Relaxed structures: SrF2

In SrF2, every Sr atom was replaced by Ca, Ba or Pb. Each began in the structure of SrF2, and the atoms and the lattice relaxed within its symmetry.

BaF2 (Fm-3m), held on the lattice of SrF2, relaxed in PBEsol (VASP):
{"group": "Fm-3m", "cell": {"a": 5.768}, "sites": [["Ba", "4a", 0, 0, 0], ["F", "8c", 0.25, 0.25, 0.25]]}
